Co8Fe3Ru3Ni2 (Fmm2)

This crystal was modelled from Mn4Fe3Ni (Pmm2; itself made from Fe by substitution) by replacing Mn by Co, then replacing 50% of the Fe by Ru in an ordered pattern.

How was it computed?
We optimised the atoms and lattice with plane-wave PBEsol, keeping the symmetry. We then ran the hybrid HSE06 on the result.

Computing times, on virtual CPUs of a shared AMD EPYC server
Method | k-points | One run
PBEsol | 7×7×7 | 5.2 min on 2 CPUs
HSE06 | 7×7×7 | 5.1 min on 16 CPUs
HSE12s | 7×7×7 | 8.1 min on 16 CPUs
One run is the wall time to compute the 16-atom cell from scratch, at fixed geometry with those k-points, plus any analysis of its bands, orbitals and charges, which differs between methods.

HSE06 tends to make a metal's bands too wide and its moments too large, so a GGA is often nearer to measurement. The density of states is a broadened average over interpolated bands, and can be 20% or more from the value at the Fermi level itself. The spins were started parallel, and another order may lie lower. A review of the runs doubts the formation energy from HSE06 and HSE12s, as the result may owe much to the strain of another method's geometry.

What does the calculation predict?
Property | Method and value
Formation energy (eV/atom) | PBEsol gives 0.101
Spin moment per atom (μB) | PBEsol gives 0.84, HSE06 gives 1.91
Volume per atom (Å³) | PBEsol gives 10.88
Density of states within 0.4 eV of E_F (states/eV per atom) | PBEsol gives 1.47, HSE06 gives 0.38

It has no band gap in PBEsol. It has none in HSE06 or HSE12s either. r2SCAN in a DFT program has no result, as it relaxes the crystal to another structure.

What is known of its stability?
At 0 K, the machine-learned potential SevenNet-l3i5 finds no imaginary vibration in a supercell of 64 atoms. In PBEsol it is unstable against its elements.

Where are the atoms?
The crystal is orthorhombic (Fmm2). Its primitive cell in fractional coordinates:
a, b, c = 4.978, 4.978, 7.855 Å; α, β, γ = 108.47°, 108.47°, 90.02°
Co 0.8748 0.8748 0.2496
Co 0.3748 0.3748 0.2496
Co 0.0003 0.5003 0.0016
Co 0.5013 0.0013 0.0016
Co 0.6234 0.1234 0.7469
Co 0.1234 0.6234 0.7468
Co 0.2469 0.7469 0.4998
Co 0.7529 0.2529 0.4998
Ru 0.1239 0.1239 0.7478
Ru 0.6239 0.6239 0.7478
Ru 0.377 0.877 0.254
Fe 0.2511 0.2502 0.5013
Fe 0.7502 0.7511 0.5013
Fe 0.8741 0.3741 0.2482
Ni 0.9992 0.0028 0.002
Ni 0.5028 0.4992 0.002